Relaxed structures: Hg2MgZnSe4

The Mg and Hg atoms of Hg2MgZnSe4 were arranged in different patterns on the sites that they share. All patterns used one cell of 16 atoms with 6 of these sites, and the atoms and the lattice relaxed.

Hg2MgZnSe4 (C2), relaxed in HSE06 (VASP):
{"group": "C2", "cell": {"a": 8.475, "b": 12.002, "c": 5.994, "beta": 134.99}, "sites": [["Hg", "2a", 0, 0, 0], ["Hg", "2b", 0, 0.25, 0.5], ["Mg", "2b", 0, 0.75, 0.5], ["Se", "4c", 0.2285, 0.6219, 0.9857], ["Se", "4c", 0.2428, 0.3781, 0.4712], ["Zn", "2a", 0, 0.5, 0]]}

Hg2MgZnSe4 (C2), relaxed in r2SCAN (VASP):
{"group": "C2", "cell": {"a": 8.473, "b": 11.966, "c": 5.991, "beta": 134.99}, "sites": [["Hg", "2a", 0, 0.9996, 0], ["Hg", "2b", 0, 0.2497, 0.5], ["Mg", "2b", 0, 0.7502, 0.5], ["Se", "4c", 0.2258, 0.6216, 0.468], ["Se", "4c", 0.2416, 0.3785, 0.0158], ["Zn", "2a", 0, 0.5003, 0]]}

Hg2MgZnSe4 (Fmm2), relaxed in HSE06 (VASP):
{"group": "Fmm2", "cell": {"a": 8.503, "b": 8.508, "c": 11.94}, "sites": [["Hg", "8b", 0.25, 0.25, 0.25], ["Mg", "4a", 0, 0, 0], ["Se", "8c", 0, 0.2428, 0.3847], ["Se", "8d", 0.2428, 0, 0.6154], ["Zn", "4a", 0, 0, 0.4999]]}

Hg2MgZnSe4 (Fmm2), relaxed in r2SCAN (VASP):
{"group": "Fmm2", "cell": {"a": 8.493, "b": 8.494, "c": 11.935}, "sites": [["Hg", "8b", 0.25, 0.25, 0.25], ["Mg", "4a", 0, 0, 0], ["Se", "8c", 0, 0.242, 0.3859], ["Se", "8d", 0.2419, 0, 0.6142], ["Zn", "4a", 0, 0, 0.4999]]}

Hg2MgZnSe4 (Aem2), relaxed in HSE06 (VASP):
{"group": "Aem2", "cell": {"a": 8.472, "b": 8.501, "c": 11.975}, "sites": [["Hg", "4b", 0.5, 0, 0.4989], ["Hg", "4c", 0.2431, 0.25, 0.7505], ["Mg", "4a", 0, 0, 0.0016], ["Se", "4c", 0.017, 0.25, 0.1224], ["Se", "4c", 0.4885, 0.25, 0.1331], ["Se", "8d", 0.242, 0.0145, 0.3719], ["Zn", "4c", 0.2478, 0.25, 0.2498]]}

Hg2MgZnSe4 (Aem2), relaxed in PBEsol (VASP):
{"group": "Aem2", "cell": {"a": 8.415, "b": 8.454, "c": 11.898}, "sites": [["Hg", "4b", 0.5, 0, 0.4993], ["Hg", "4c", 0.2415, 0.25, 0.7512], ["Mg", "4a", 0, 0, 0.0015], ["Se", "4c", 0.0195, 0.25, 0.1233], ["Se", "4c", 0.4893, 0.25, 0.1335], ["Se", "8d", 0.2431, 0.016, 0.3708], ["Zn", "4c", 0.2498, 0.25, 0.2494]]}

Hg2MgZnSe4 (Aem2), relaxed in r2SCAN (VASP):
{"group": "Aem2", "cell": {"a": 8.469, "b": 8.499, "c": 11.938}, "sites": [["Hg", "4b", 0.5, 0, 0.4986], ["Hg", "4c", 0.2416, 0.25, 0.7514], ["Mg", "4a", 0, 0, 0.0018], ["Se", "4c", 0.0195, 0.25, 0.122], ["Se", "4c", 0.4883, 0.25, 0.1341], ["Se", "8d", 0.2411, 0.0167, 0.3714], ["Zn", "4c", 0.2487, 0.25, 0.2492]]}

Hg2MgZnSe4 (Ama2), relaxed in HSE06 (VASP):
{"group": "Ama2", "cell": {"a": 8.508, "b": 8.474, "c": 11.977}, "sites": [["Hg", "4a", 0, 0, 0.5016], ["Hg", "4b", 0.25, 0.2482, 0.7497], ["Mg", "4a", 0, 0, 0.9979], ["Se", "4b", 0.25, 0.0143, 0.3692], ["Se", "4b", 0.25, 0.4857, 0.3751], ["Se", "8c", 0.0144, 0.2429, 0.1283], ["Zn", "4b", 0.25, 0.2522, 0.2498]]}

Hg2MgZnSe4 (Ama2), relaxed in PBEsol (VASP):
{"group": "Ama2", "cell": {"a": 8.46, "b": 8.419, "c": 11.901}, "sites": [["Hg", "4a", 0, 0, 0.5018], ["Hg", "4b", 0.25, 0.2488, 0.7496], ["Mg", "4a", 0, 0, 0.9975], ["Se", "4b", 0.25, 0.0158, 0.3689], ["Se", "4b", 0.25, 0.4848, 0.3739], ["Se", "8c", 0.0156, 0.2432, 0.1292], ["Zn", "4b", 0.25, 0.2526, 0.2498]]}

Hg2MgZnSe4 (Ama2), relaxed in r2SCAN (VASP):
{"group": "Ama2", "cell": {"a": 8.502, "b": 8.473, "c": 11.94}, "sites": [["Hg", "4a", 0, 0, 0.5022], ["Hg", "4b", 0.25, 0.248, 0.7496], ["Mg", "4a", 0, 0, 0.9975], ["Se", "4b", 0.25, 0.016, 0.3685], ["Se", "4b", 0.25, 0.4839, 0.3751], ["Se", "8c", 0.0163, 0.2419, 0.1286], ["Zn", "4b", 0.25, 0.2525, 0.25]]}
